Relaxed structures: SnSi2

Biaxial strain was applied to SnSi2 in the (001) plane. Positive strain is tensile. The atoms and the rest of the lattice relaxed, so that the only stress is the imposed one.

SnSi2 (I-4m2), relaxed in LDA (CP2K):
{"group": "I-4m2", "cell": {"a": 4.056, "c": 17.213}, "sites": [["Si", "2a", 0, 0, 0], ["Si", "2d", 0, 0.5, 0.75], ["Si", "4e", 0, 0, 0.3236], ["Sn", "4f", 0, 0.5, 0.0878]]}

SnSi2 (I-4m2), -0.75% biaxial strain in the (001) plane, relaxed in PBEsol (VASP):
{"group": "I-4m2", "cell": {"a": 4.07, "c": 17.548}, "sites": [["Si", "2b", 0, 0, 0.5], ["Si", "2c", 0, 0.5, 0.25], ["Si", "4e", 0, 0, 0.1772], ["Sn", "4f", 0, 0.5, 0.5881]]}

SnSi2 (I-4m2), -0.75% biaxial strain in the (001) plane, relaxed in LDA (CP2K):
{"group": "I-4m2", "cell": {"a": 4.025, "c": 17.32}, "sites": [["Si", "2a", 0, 0, 0], ["Si", "2d", 0, 0.5, 0.75], ["Si", "4e", 0, 0, 0.3236], ["Sn", "4f", 0, 0.5, 0.0878]]}

SnSi2 (I-4m2), -1.5% biaxial strain in the (001) plane, relaxed in PBEsol (VASP):
{"group": "I-4m2", "cell": {"a": 4.039, "c": 17.661}, "sites": [["Si", "2b", 0, 0, 0.5], ["Si", "2c", 0, 0.5, 0.25], ["Si", "4e", 0, 0, 0.1771], ["Sn", "4f", 0, 0.5, 0.5881]]}

SnSi2 (I-4m2), -1.5% biaxial strain in the (001) plane, relaxed in LDA (CP2K):
{"group": "I-4m2", "cell": {"a": 3.995, "c": 17.425}, "sites": [["Si", "2a", 0, 0, 0], ["Si", "2d", 0, 0.5, 0.75], ["Si", "4e", 0, 0, 0.3236], ["Sn", "4f", 0, 0.5, 0.0878]]}

SnSi2 (I-4m2), -2.25% biaxial strain in the (001) plane, relaxed in PBEsol (VASP):
{"group": "I-4m2", "cell": {"a": 4.008, "c": 17.772}, "sites": [["Si", "2a", 0, 0, 0], ["Si", "2d", 0, 0.5, 0.75], ["Si", "4e", 0, 0, 0.3229], ["Sn", "4f", 0, 0.5, 0.088]]}

SnSi2 (I-4m2), -2.25% biaxial strain in the (001) plane, relaxed in LDA (CP2K):
{"group": "I-4m2", "cell": {"a": 3.964, "c": 17.53}, "sites": [["Si", "2a", 0, 0, 0], ["Si", "2d", 0, 0.5, 0.75], ["Si", "4e", 0, 0, 0.3236], ["Sn", "4f", 0, 0.5, 0.0877]]}

SnSi2 (I-4m2), -2.25% biaxial strain in the (001) plane, other dimensions held, relaxed in PBEsol (VASP):
{"group": "I-4m2", "cell": {"a": 4.008, "c": 17.434}, "sites": [["Si", "2a", 0, 0, 0], ["Si", "2d", 0, 0.5, 0.75], ["Si", "4e", 0, 0, 0.3227], ["Sn", "4f", 0, 0.5, 0.0882]]}

SnSi2 (I-4m2), -2.25% biaxial strain in the (001) plane, other dimensions held, relaxed in LDA (CP2K):
{"group": "I-4m2", "cell": {"a": 3.964, "c": 17.214}, "sites": [["Si", "2b", 0, 0, 0.5], ["Si", "2c", 0, 0.5, 0.25], ["Si", "4e", 0, 0, 0.1766], ["Sn", "4f", 0, 0.5, 0.5878]]}
